Relaxed structures: Sc3GaN4

In Sc3GaN4, one Ga atom in 4 was replaced by Si, Ge or Sn. All runs used one cell of 32 atoms, in which the atoms and the lattice relaxed.

Sc3GaN4 (C2/m), relaxed in GAM (VASP):
{"group": "C2/m", "cell": {"a": 10.471, "b": 3.168, "c": 5.531, "beta": 98.9}, "sites": [["Ga", "2a", 0, 0, 0], ["N", "4i", 0.1217, 0.5, 0.8803], ["N", "4i", 0.1267, 0, 0.3797], ["Sc", "2d", 0, 0.5, 0.5], ["Sc", "4i", 0.2494, 0.5, 0.2486]]}

Sc3GaN4 (C2/m), relaxed in r2SCAN+SOC (our DFT code):
{"group": "C2/m", "cell": {"a": 10.348, "b": 3.135, "c": 5.457, "beta": 99.09}, "sites": [["Ga", "2a", 0, 0, 0], ["N", "4i", 0.1207, 0.5, 0.8809], ["N", "4i", 0.1262, 0, 0.377], ["Sc", "2d", 0, 0.5, 0.5], ["Sc", "4i", 0.2497, 0.5, 0.2479]]}

Si substituting for Ga in Sc3GaN4 (C2/m), 1 in 4, relaxed in r2SCAN (our DFT code):
32
Lattice="5.1589 -4.6543 0.0529 4.2754 1.5514 5.4399 -6.045 -1.5542 5.3369" pbc="T T T"
N 3.909 -3.216 0.609
Sc 2.341 -1.527 1.379
N 0.98 -3.1 2.049
N 1.018 0.001 2.105
Sc 4.732 -3.12 2.74
Sc -0.426 -1.535 2.684
N 3.301 -4.655 3.4
N 3.305 -1.566 3.39
Sc -3.233 -1.552 4.008
Sc 1.926 -3.102 4.069
Sc 1.899 -0.014 4.082
N 0.348 -4.785 4.802
N 5.608 -3.08 4.818
N 0.462 -1.57 4.772
Ga 4.275 -4.653 5.443
Ga -0.899 -3.123 5.35
Ga 4.273 -1.533 5.411
N -2.231 -1.566 6.017
N 3.045 0.13 6.003
N 2.915 -3.112 6.069
Sc 1.445 -4.679 6.748
Sc 6.631 -3.097 6.805
Sc 1.473 -1.567 6.755
N 0.093 -0.004 7.409
N 0.109 -3.109 7.454
Sc -1.321 -1.569 8.049
Sc 3.838 -3.091 8.101
N 2.42 -1.548 8.775
N 2.486 -4.65 8.927
Sc 1.009 -3.091 9.465
N -0.523 -1.438 10.174
Si 3.294 -4.654 10.616

Si substituting for Ga in Sc3GaN4 (C2/m), 1 in 4, relaxed in PBEsol (our DFT code):
32
Lattice="5.1287 -4.6344 0.0499 4.2478 1.545 5.3974 -6.0137 -1.5491 5.3017" pbc="T T T"
N 3.881 -3.203 0.609
Sc 2.336 -1.526 1.366
N 0.971 -3.089 2.036
N 0.995 0 2.061
Sc 4.701 -3.104 2.717
Sc -0.428 -1.532 2.664
N 3.278 -4.635 3.37
N 3.279 -1.558 3.356
Sc 1.903 -3.092 4.037
Sc -3.218 -1.546 3.979
Sc 1.882 -0.012 4.044
N 0.465 -1.56 4.729
N 0.353 -4.761 4.765
N 5.58 -3.069 4.772
Ga -0.89 -3.111 5.324
Ga 4.245 -4.635 5.396
Ga 4.243 -1.529 5.373
N 2.887 -3.1 6.026
N -2.228 -1.56 5.978
N 3.014 0.125 5.96
Sc 1.445 -4.657 6.705
Sc 1.467 -1.557 6.705
Sc 6.588 -3.086 6.754
N 0.102 -3.095 7.399
N 0.089 -0.004 7.36
Sc 3.809 -3.081 8.045
Sc -1.32 -1.56 7.995
N 2.399 -1.542 8.704
N 2.461 -4.632 8.853
Sc 0.996 -3.08 9.394
N -0.52 -1.432 10.099
Si 3.283 -4.637 10.57

Si substituting for Ga in Sc3GaN4 (C2/m), 1 in 4, relaxed in GAM (VASP):
32
Lattice="5.2206 -4.6978 0.0743 4.3464 1.5643 5.5536 -6.0917 -1.5642 5.4054" pbc="T T T"
N 3.955 -3.25 0.628
Sc 2.366 -1.531 1.424
N 1.015 -3.126 2.126
N 1.066 0.004 2.208
Sc -0.411 -1.541 2.724
Sc 4.808 -3.153 2.808
N 3.352 -4.698 3.459
N 3.361 -1.585 3.455
Sc 1.98 -3.122 4.142
Sc -3.256 -1.564 4.056
Sc 1.937 -0.016 4.17
N 0.352 -4.858 4.897
N 5.699 -3.108 4.935
N 0.498 -1.59 4.867
Ga -0.914 -3.162 5.389
Ga 4.341 -1.526 5.493
Ga 4.346 -4.695 5.554
N -2.241 -1.576 6.12
N 3.134 0.166 6.111
N 2.96 -3.143 6.198
Sc 1.469 -4.727 6.867
Sc 1.502 -1.6 6.891
Sc 6.737 -3.121 6.959
N 0.16 -3.139 7.628
N 0.136 -0.003 7.558
Sc 3.92 -3.116 8.242
Sc -1.298 -1.585 8.178
N 2.486 -1.558 8.925
N 2.563 -4.692 9.101
Sc 1.058 -3.119 9.64
N -0.478 -1.447 10.344
Si 3.346 -4.688 10.748

Si substituting for Ga in Sc3GaN4 (C2/m), 1 in 4, relaxed in r2SCAN+SOC (our DFT code):
32
Lattice="5.1583 -4.6532 0.0539 4.2758 1.551 5.4407 -6.0437 -1.5543 5.3363" pbc="T T T"
N 3.907 -3.213 0.61
Sc 2.342 -1.527 1.38
N 0.98 -3.099 2.051
N 1.019 0.001 2.107
Sc 4.733 -3.12 2.74
Sc -0.425 -1.535 2.684
N 3.301 -4.654 3.402
N 3.305 -1.566 3.392
Sc -3.232 -1.551 4.007
Sc 1.926 -3.101 4.069
Sc 1.898 -0.014 4.083
N 0.347 -4.785 4.804
N 5.607 -3.08 4.819
N 0.462 -1.57 4.772
Ga -0.899 -3.122 5.35
Ga 4.275 -4.653 5.443
Ga 4.273 -1.533 5.41
N -2.228 -1.567 6.016
N 3.047 0.131 6.002
N 2.915 -3.111 6.07
Sc 1.447 -4.678 6.75
Sc 6.631 -3.096 6.807
Sc 1.473 -1.568 6.756
N 0.094 -0.004 7.409
N 0.11 -3.109 7.454
Sc 3.839 -3.091 8.101
Sc -1.319 -1.569 8.05
N 2.421 -1.548 8.775
N 2.487 -4.65 8.928
Sc 1.009 -3.09 9.466
N -0.52 -1.44 10.174
Si 3.294 -4.653 10.616

Si substituting for Ga in Sc3GaN4 (C2/m), 1 in 4, relaxed in HSE06 (our DFT code):
32
Lattice="5.147 -4.646 0.0461 4.2573 1.5473 5.4159 -6.0345 -1.5476 5.3244" pbc="T T T"
N 3.898 -3.211 0.603
Sc 2.331 -1.523 1.368
N 0.976 -3.094 2.041
N 1.008 0.002 2.088
Sc 4.718 -3.114 2.722
Sc -0.428 -1.531 2.674
N 3.29 -4.645 3.386
N 3.293 -1.562 3.377
Sc -3.226 -1.547 4
Sc 1.923 -3.093 4.052
Sc 1.895 -0.011 4.062
N 0.343 -4.777 4.783
N 5.592 -3.074 4.792
N 0.46 -1.565 4.751
Ga -0.899 -3.115 5.34
Ga 4.259 -4.645 5.417
Ga 4.257 -1.531 5.386
N 2.897 -3.105 6.044
N -2.234 -1.563 5.997
N 3.031 0.134 5.978
Sc 1.435 -4.669 6.724
Sc 1.454 -1.566 6.73
Sc 6.602 -3.092 6.769
N 0.097 -3.101 7.419
N 0.082 -0.003 7.379
Sc -1.327 -1.562 8.027
Sc 3.819 -3.086 8.07
N 2.403 -1.545 8.737
N 2.47 -4.64 8.89
Sc 1.005 -3.085 9.429
N -0.531 -1.432 10.14
Si 3.281 -4.643 10.586

Ge substituting for Ga in Sc3GaN4 (C2/m), 1 in 4, relaxed in r2SCAN (our DFT code):
{"group": "P-1", "cell": {"a": 6.978, "b": 7.067, "c": 8.245, "alpha": 90.49, "beta": 114.59, "gamma": 107.67}, "sites": [["Ga", "1g", 0, 0.5, 0.5], ["Ga", "2i", 0.498, 0.7492, 0.7489], ["Ge", "1a", 0, 0, 0], ["N", "2i", 0.0622, 0.7238, 0.0907], ["N", "2i", 0.0632, 0.2179, 0.5928], ["N", "2i", 0.1834, 0.1512, 0.2645], ["N", "2i", 0.1914, 0.6558, 0.7752], ["N", "2i", 0.3005, 0.0911, 0.9765], ["N", "2i", 0.3107, 0.5939, 0.475], ["N", "2i", 0.4367, 0.0327, 0.6564], ["N", "2i", 0.4369, 0.5344, 0.1568], ["Sc", "2i", 0.1253, 0.4376, 0.1888], ["Sc", "2i", 0.126, 0.9362, 0.6859], ["Sc", "2i", 0.2503, 0.3764, 0.8741], ["Sc", "2i", 0.2507, 0.8743, 0.3761], ["Sc", "2i", 0.3753, 0.8123, 0.0621], ["Sc", "2i", 0.3754, 0.3138, 0.563]]}

Ge substituting for Ga in Sc3GaN4 (C2/m), 1 in 4, relaxed in PBEsol (our DFT code):
{"group": "P-1", "cell": {"a": 6.942, "b": 7.033, "c": 8.196, "alpha": 90.48, "beta": 114.54, "gamma": 107.67}, "sites": [["Ga", "1g", 0, 0.5, 0.5], ["Ga", "2i", 0.4983, 0.7489, 0.749], ["Ge", "1a", 0, 0, 0], ["N", "2i", 0.0623, 0.7231, 0.0912], ["N", "2i", 0.0633, 0.2172, 0.5931], ["N", "2i", 0.1835, 0.1516, 0.2654], ["N", "2i", 0.191, 0.6558, 0.7758], ["N", "2i", 0.3011, 0.091, 0.9758], ["N", "2i", 0.3108, 0.5937, 0.4741], ["N", "2i", 0.4365, 0.0334, 0.6559], ["N", "2i", 0.4368, 0.5351, 0.1565], ["Sc", "2i", 0.1251, 0.4385, 0.1889], ["Sc", "2i", 0.1258, 0.9366, 0.686], ["Sc", "2i", 0.2503, 0.3766, 0.874], ["Sc", "2i", 0.2508, 0.8743, 0.3761], ["Sc", "2i", 0.3754, 0.3131, 0.5625], ["Sc", "2i", 0.3759, 0.8118, 0.0619]]}

Ge substituting for Ga in Sc3GaN4 (C2/m), 1 in 4, relaxed in GAM (VASP):
{"group": "P-1", "cell": {"a": 7.054, "b": 7.177, "c": 8.337, "alpha": 90.62, "beta": 114.52, "gamma": 107.79}, "sites": [["Ga", "1g", 0, 0.5, 0.5], ["Ga", "2i", 0.4985, 0.7498, 0.7492], ["Ge", "1a", 0, 0, 0], ["N", "2i", 0.0627, 0.7211, 0.092], ["N", "2i", 0.0635, 0.2161, 0.5935], ["N", "2i", 0.1819, 0.1504, 0.2634], ["N", "2i", 0.1911, 0.6562, 0.7762], ["N", "2i", 0.2996, 0.0902, 0.9757], ["N", "2i", 0.3112, 0.5934, 0.4739], ["N", "2i", 0.436, 0.0347, 0.6551], ["N", "2i", 0.4368, 0.5368, 0.1558], ["Sc", "2i", 0.1253, 0.4374, 0.188], ["Sc", "2i", 0.1263, 0.9362, 0.6851], ["Sc", "2i", 0.2501, 0.3767, 0.874], ["Sc", "2i", 0.2507, 0.8739, 0.376], ["Sc", "2i", 0.3744, 0.8119, 0.0627], ["Sc", "2i", 0.3758, 0.3143, 0.5643]]}

Ge substituting for Ga in Sc3GaN4 (C2/m), 1 in 4, relaxed in r2SCAN+SOC (our DFT code):
{"group": "P-1", "cell": {"a": 6.977, "b": 7.067, "c": 8.244, "alpha": 90.49, "beta": 114.59, "gamma": 107.67}, "sites": [["Ga", "1g", 0, 0.5, 0.5], ["Ga", "2i", 0.498, 0.7491, 0.7488], ["Ge", "1a", 0, 0, 0], ["N", "2i", 0.0622, 0.7237, 0.0907], ["N", "2i", 0.0632, 0.2179, 0.5928], ["N", "2i", 0.1834, 0.1511, 0.2644], ["N", "2i", 0.1914, 0.6558, 0.7751], ["N", "2i", 0.3005, 0.091, 0.9765], ["N", "2i", 0.3106, 0.594, 0.4751], ["N", "2i", 0.4366, 0.0327, 0.6564], ["N", "2i", 0.4369, 0.5343, 0.1568], ["Sc", "2i", 0.1253, 0.4376, 0.1888], ["Sc", "2i", 0.126, 0.9362, 0.686], ["Sc", "2i", 0.2503, 0.3764, 0.8741], ["Sc", "2i", 0.2507, 0.8743, 0.376], ["Sc", "2i", 0.3753, 0.8123, 0.0621], ["Sc", "2i", 0.3754, 0.3138, 0.563]]}

Ge substituting for Ga in Sc3GaN4 (C2/m), 1 in 4, relaxed in HSE06 (our DFT code):
{"group": "P-1", "cell": {"a": 6.962, "b": 7.041, "c": 8.226, "alpha": 90.47, "beta": 114.62, "gamma": 107.63}, "sites": [["Ga", "1g", 0, 0.5, 0.5], ["Ga", "2i", 0.4981, 0.749, 0.749], ["Ge", "1a", 0, 0, 0], ["N", "2i", 0.062, 0.7244, 0.0906], ["N", "2i", 0.0632, 0.2184, 0.5928], ["N", "2i", 0.1826, 0.1506, 0.2641], ["N", "2i", 0.1915, 0.6561, 0.7756], ["N", "2i", 0.2997, 0.0906, 0.9762], ["N", "2i", 0.3109, 0.5938, 0.4746], ["N", "2i", 0.4367, 0.0327, 0.6563], ["N", "2i", 0.4369, 0.5336, 0.1569], ["Sc", "2i", 0.1252, 0.4373, 0.1883], ["Sc", "2i", 0.126, 0.9356, 0.6861], ["Sc", "2i", 0.2503, 0.3761, 0.8744], ["Sc", "2i", 0.2507, 0.8744, 0.3758], ["Sc", "2i", 0.3752, 0.8127, 0.0621], ["Sc", "2i", 0.3754, 0.3143, 0.5633]]}

Sn substituting for Ga in Sc3GaN4 (C2/m), 1 in 4, relaxed in r2SCAN (our DFT code):
{"group": "P-1", "cell": {"a": 7.026, "b": 7.091, "c": 8.298, "alpha": 90.35, "beta": 114.64, "gamma": 107.59}, "sites": [["Ga", "1g", 0, 0.5, 0.5], ["Ga", "2i", 0.4916, 0.7449, 0.7452], ["N", "2i", 0.0628, 0.2177, 0.5934], ["N", "2i", 0.0632, 0.7174, 0.0933], ["N", "2i", 0.1899, 0.6552, 0.774], ["N", "2i", 0.1921, 0.1584, 0.2776], ["N", "2i", 0.31, 0.5942, 0.4754], ["N", "2i", 0.3136, 0.0952, 0.9749], ["N", "2i", 0.437, 0.5323, 0.157], ["N", "2i", 0.4371, 0.0317, 0.6565], ["Sc", "2i", 0.1264, 0.9352, 0.684], ["Sc", "2i", 0.1269, 0.4402, 0.1906], ["Sc", "2i", 0.2515, 0.3784, 0.8728], ["Sc", "2i", 0.2525, 0.8744, 0.3785], ["Sc", "2i", 0.3742, 0.3136, 0.5624], ["Sc", "2i", 0.3784, 0.8119, 0.063], ["Sn", "1a", 0, 0, 0]]}

Sn substituting for Ga in Sc3GaN4 (C2/m), 1 in 4, relaxed in PBEsol (our DFT code):
{"group": "P-1", "cell": {"a": 6.99, "b": 7.059, "c": 8.249, "alpha": 90.37, "beta": 114.59, "gamma": 107.6}, "sites": [["Ga", "1g", 0, 0.5, 0.5], ["Ga", "2i", 0.4918, 0.7451, 0.7454], ["N", "2i", 0.0629, 0.2167, 0.5938], ["N", "2i", 0.0633, 0.7161, 0.0938], ["N", "2i", 0.1894, 0.6554, 0.7747], ["N", "2i", 0.1923, 0.1587, 0.2788], ["N", "2i", 0.3102, 0.594, 0.4747], ["N", "2i", 0.3145, 0.0954, 0.9744], ["N", "2i", 0.4368, 0.533, 0.1565], ["N", "2i", 0.4371, 0.0326, 0.6562], ["Sc", "2i", 0.1263, 0.9358, 0.6842], ["Sc", "2i", 0.1266, 0.4405, 0.1907], ["Sc", "2i", 0.2515, 0.3784, 0.8728], ["Sc", "2i", 0.2524, 0.8744, 0.3784], ["Sc", "2i", 0.3746, 0.3132, 0.5625], ["Sc", "2i", 0.3782, 0.8113, 0.0628], ["Sn", "1a", 0, 0, 0]]}

Sn substituting for Ga in Sc3GaN4 (C2/m), 1 in 4, relaxed in GAM (VASP):
{"group": "P-1", "cell": {"a": 7.102, "b": 7.19, "c": 8.392, "alpha": 90.43, "beta": 114.59, "gamma": 107.67}, "sites": [["Ga", "1g", 0, 0.5, 0.5], ["Ga", "2i", 0.492, 0.7445, 0.7452], ["N", "2i", 0.0629, 0.2158, 0.594], ["N", "2i", 0.0633, 0.7169, 0.0937], ["N", "2i", 0.1896, 0.6553, 0.7753], ["N", "2i", 0.1912, 0.1586, 0.2776], ["N", "2i", 0.3104, 0.5939, 0.4739], ["N", "2i", 0.313, 0.0944, 0.9738], ["N", "2i", 0.4364, 0.0335, 0.6553], ["N", "2i", 0.4369, 0.5345, 0.1562], ["Sc", "2i", 0.1267, 0.935, 0.6832], ["Sc", "2i", 0.1272, 0.4405, 0.1899], ["Sc", "2i", 0.2514, 0.3784, 0.8726], ["Sc", "2i", 0.2526, 0.8745, 0.3784], ["Sc", "2i", 0.3737, 0.3134, 0.5627], ["Sc", "2i", 0.3787, 0.8121, 0.0637], ["Sn", "1a", 0, 0, 0]]}

Sn substituting for Ga in Sc3GaN4 (C2/m), 1 in 4, relaxed in r2SCAN+SOC (our DFT code):
{"group": "P-1", "cell": {"a": 7.026, "b": 7.091, "c": 8.298, "alpha": 90.36, "beta": 114.64, "gamma": 107.59}, "sites": [["Ga", "1g", 0, 0.5, 0.5], ["Ga", "2i", 0.4916, 0.7448, 0.7452], ["N", "2i", 0.0628, 0.2177, 0.5934], ["N", "2i", 0.0632, 0.7174, 0.0933], ["N", "2i", 0.1899, 0.6552, 0.774], ["N", "2i", 0.1922, 0.1584, 0.2776], ["N", "2i", 0.31, 0.5942, 0.4754], ["N", "2i", 0.3136, 0.0952, 0.9749], ["N", "2i", 0.437, 0.5323, 0.157], ["N", "2i", 0.4371, 0.0317, 0.6566], ["Sc", "2i", 0.1264, 0.9352, 0.684], ["Sc", "2i", 0.1269, 0.4402, 0.1906], ["Sc", "2i", 0.2515, 0.3784, 0.8728], ["Sc", "2i", 0.2525, 0.8744, 0.3784], ["Sc", "2i", 0.3742, 0.3136, 0.5624], ["Sc", "2i", 0.3784, 0.8119, 0.063], ["Sn", "1a", 0, 0, 0]]}

Sn substituting for Ga in Sc3GaN4 (C2/m), 1 in 4, relaxed in HSE06 (our DFT code):
{"group": "P-1", "cell": {"a": 7.009, "b": 7.066, "c": 8.284, "alpha": 90.35, "beta": 114.67, "gamma": 107.53}, "sites": [["Ga", "1g", 0, 0.5, 0.5], ["Ga", "2i", 0.4916, 0.745, 0.7452], ["N", "2i", 0.0628, 0.2178, 0.5933], ["N", "2i", 0.0632, 0.7176, 0.0931], ["N", "2i", 0.1898, 0.6553, 0.7743], ["N", "2i", 0.1917, 0.1582, 0.2774], ["N", "2i", 0.3101, 0.5942, 0.4752], ["N", "2i", 0.3132, 0.095, 0.9748], ["N", "2i", 0.437, 0.5322, 0.1571], ["N", "2i", 0.4371, 0.0316, 0.6566], ["Sc", "2i", 0.1265, 0.9349, 0.6838], ["Sc", "2i", 0.1271, 0.4398, 0.1902], ["Sc", "2i", 0.2515, 0.3783, 0.8729], ["Sc", "2i", 0.2524, 0.8745, 0.3783], ["Sc", "2i", 0.374, 0.314, 0.5628], ["Sc", "2i", 0.3782, 0.8123, 0.0634], ["Sn", "1a", 0, 0, 0]]}
